Relaxed structures: CsCdInP2

In CsCdInP2, every In atom was replaced by Al, Ga, Sb or Tl. Each began in the structure of CsCdInP2, and the atoms and the lattice relaxed within its symmetry.

CsCdInP2 (C2/m), relaxed in PBEsol (VASP):
{"group": "C2/m", "cell": {"a": 13.856, "b": 4.318, "c": 10.114, "beta": 98.87}, "sites": [["Cd", "4i", 0.1794, 0, 0.5697], ["Cs", "4i", 0.1573, 0, 0.1613], ["In", "4i", 0.0485, 0.5, 0.6826], ["P", "4i", 0.1189, 0, 0.8033], ["P", "4i", 0.1273, 0.5, 0.4378]]}

CsCdAlP2 (C2/m), relaxed in PBEsol (VASP):
{"group": "C2/m", "cell": {"a": 13.574, "b": 4.124, "c": 9.957, "beta": 98.34}, "sites": [["Al", "4i", 0.0538, 0.5, 0.6648], ["Cd", "4i", 0.1869, 0, 0.569], ["Cs", "4i", 0.1528, 0, 0.1531], ["P", "4i", 0.1074, 0, 0.7884], ["P", "4i", 0.1165, 0.5, 0.4362]]}

CsCdGaP2 (C2/m), relaxed in PBEsol (VASP):
{"group": "C2/m", "cell": {"a": 13.484, "b": 4.129, "c": 10.014, "beta": 98.31}, "sites": [["Cd", "4i", 0.1858, 0, 0.5708], ["Cs", "4i", 0.1521, 0, 0.1576], ["Ga", "4i", 0.0515, 0.5, 0.6732], ["P", "4i", 0.1103, 0, 0.7941], ["P", "4i", 0.1166, 0.5, 0.439]]}

CsCdSbP2 (C2/m), relaxed in PBEsol (VASP):
{"group": "C2/m", "cell": {"a": 14.723, "b": 4.07, "c": 10.746, "beta": 113.65}, "sites": [["Cd", "4i", 0.1461, 0, 0.5408], ["Cs", "4i", 0.167, 0, 0.1361], ["P", "4i", 0.1257, 0, 0.7648], ["P", "4i", 0.144, 0.5, 0.4011], ["Sb", "4i", 0.0255, 0.5, 0.791]]}

CsCdTlP2 (C2/m), relaxed in PBEsol (VASP):
{"group": "C2/m", "cell": {"a": 14.239, "b": 4.339, "c": 10.2, "beta": 102.4}, "sites": [["Cd", "4i", 0.1621, 0, 0.5667], ["Cs", "4i", 0.1712, 0, 0.1663], ["P", "4i", 0.1215, 0, 0.8051], ["P", "4i", 0.1423, 0.5, 0.4318], ["Tl", "4i", 0.0305, 0.5, 0.7054]]}

CsCdTlP2 (C2/m), held on the lattice of CsCdInP2, relaxed in r2SCAN (VASP):
{"group": "C2/m", "cell": {"a": 14.043, "b": 4.352, "c": 10.278, "beta": 99.07}, "sites": [["Cd", "4i", 0.1631, 0, 0.5677], ["Cs", "4i", 0.1729, 0, 0.1627], ["P", "4i", 0.1136, 0, 0.8058], ["P", "4i", 0.1403, 0.5, 0.4338], ["Tl", "4i", 0.0271, 0.5, 0.7058]]}

CsCdTlP2 (C2/m), held on the lattice of CsCdInP2, relaxed in PBEsol (VASP):
{"group": "C2/m", "cell": {"a": 13.856, "b": 4.318, "c": 10.113, "beta": 98.87}, "sites": [["Cd", "4i", 0.1633, 0, 0.5708], ["Cs", "4i", 0.1727, 0, 0.1665], ["P", "4i", 0.1151, 0, 0.8112], ["P", "4i", 0.1406, 0.5, 0.4351], ["Tl", "4i", 0.0293, 0.5, 0.7056]]}
